Computed properties of Re2GaC (C2/m)

Re2GaC was modelled from Mo2GaC (P63/mmc) by replacing Mo by Re, then relaxing it anew from a structure of space group C2/m.

The geometry is from r2SCAN (VASP, 520 eV cutoff) under symmetry constraints. Single-point runs followed with RPA@r2SCAN (VASP). Values from PBEsol (GPAW) follow a separate relaxation.

Computing times, on virtual CPUs of a shared Intel Xeon server
Method | k-points | One run
r2SCAN (VASP) | 12×7×12 | not given
r2SCAN (GPAW) | 12×7×12 | 19 min on 8 CPUs
PBEsol (GPAW) | 12×7×12 | 4.3 min on 8 CPUs
r2SCAN-L (VASP) | 12×7×12 | not given
RPA@r2SCAN (VASP) | n/a | not given
One run is the wall time to compute the 8-atom cell from scratch, at fixed geometry with those k-points, plus any analysis of its bands, orbitals and charges, which differs between methods. The RPA's time for a cell covers about twenty starts of its program, on the primitive cell and several k-meshes, which count as one run.

The formation energy's elemental references include diamond-cubic C. The RPA's numerical error is about 5 meV per atom in a crystal with a clear gap and 15 in one without, or at times three times that, so it doesn't resolve smaller differences. The density of states is a broadened average over interpolated bands, and can be 20% or more from the value at the Fermi level itself.

data_Re2GaC
_symmetry_space_group_name_H-M 'C2/m'
_symmetry_Int_Tables_number 12
_cell_length_a 13.74
_cell_length_b 2.891
_cell_length_c 5.088
_cell_angle_alpha 90
_cell_angle_beta 96.32
_cell_angle_gamma 90
loop_
_atom_site_label
_atom_site_fract_x
_atom_site_fract_y
_atom_site_fract_z
C1 0.7419 0 0.2126
Ga1 0.5034 0 0.255
Re1 0.1405 0 0.0252
Re2 0.3309 0 0.4335

Formation energy (eV/atom): r2SCAN gives 0.310, PBEsol gives 0.268, RPA@r2SCAN gives 0.292
Volume per atom (Å³): r2SCAN gives 12.55, PBEsol gives 12.40
Density of states at E_F (states/eV per atom): r2SCAN gives 0.52, PBEsol gives 0.54

It has no band gap in r2SCAN, and the states at the Fermi level are mainly Re d.

At 0 K, the machine-learned potential PET-OMAD-S finds no imaginary vibration in a supercell of 64 atoms. In r2SCAN another structure, of space group P-6m2, lies 141 meV/atom lower. In RPA@r2SCAN (VASP), at the r2SCAN geometry, another structure, of space group P-6m2, lies 134 meV/atom lower. Between two structures, the frozen 4f shell of Re can add up to 5 meV per atom for each 1% by which their volumes differ.